Crystal record: La2BiTe (Cmme)

La2BiTe was modelled from La2BiTe (I41/amd) by rearranging the Te and Bi atoms into a pattern of space group Cmme.

Our DFT code relaxed the cell in r2SCAN, with our DFT code's soft PAW datasets, plane waves to 500 eV, Gaussian smearing of 0.1 eV. That geometry also served for the hybrid HSE06 (our DFT code). A copy was also relaxed with PBEsol (our DFT code).

Computing times, on virtual CPUs of a shared AMD EPYC server
Method | k-points | One run
r2SCAN (our DFT code) | 4×4×4 | 1.7 min on 2 CPUs
r2SCAN (VASP) | 4×4×4 | not given
PBEsol (our DFT code) | 4×4×4 | 95 s on 1 CPU
r2SCAN+SOC (our DFT code) | 4×4×4 | 77 s on 6 CPUs
HSE06 (our DFT code) | 4×4×4 | 2 min on 12 CPUs
HSEsol (our DFT code) | 4×4×4 | 94 s on 12 CPUs
One run is the wall time to compute the 16-atom cell from scratch, at fixed geometry with those k-points, plus any analysis of its bands, orbitals and charges, which differs between methods.

HSE06 tends to make a metal's bands too wide and its moments too large, so a GGA is often nearer to measurement. The density of states is a broadened average over interpolated bands, and can be 20% or more from the value at the Fermi level itself.

The crystal is orthorhombic (Cmme). Its primitive cell in fractional coordinates:
a, b, c = 8.063, 8.063, 9.297 Å; α, β, γ = 90°, 90°, 70.54°
Te 0 0 0.999
Te 0.5 0.5 0.501
Te 0 0.5 0.75
Te 0.5 0 0.75
Bi 0.5 0 0.25
Bi 0 0.5 0.25
Bi 0.5 0.5 0.9986
Bi 0 0 0.5014
La 0.251 0.251 0.0014
La 0.751 0.751 0.4986
La 0.75 0.25 0.75
La 0.25 0.75 0.25
La 0.25 0.75 0.75
La 0.75 0.25 0.25
La 0.749 0.749 0.0014
La 0.249 0.249 0.4986

Property | Method and value
Formation energy (eV/atom) | r2SCAN gives −1.597, PBEsol gives −1.350
Volume per atom (Å³) | r2SCAN gives 35.62, PBEsol gives 33.97
Bulk modulus (GPa) | PBEsol gives 57
Density of states within 0.4 eV of E_F (states/eV per atom) | r2SCAN gives 0.52, HSE06 gives 0.41, PBEsol gives 0.52
Shear modulus (GPa) | PBEsol gives 28
Debye temperature from elasticity (K) | PBEsol gives 199

It has no band gap in r2SCAN. It has none in HSE06 or HSEsol either. OFR2 in the program VASP has no result, as it failed a test of convergence.

At 0 K, PBEsol finds no imaginary vibration at the zone centre.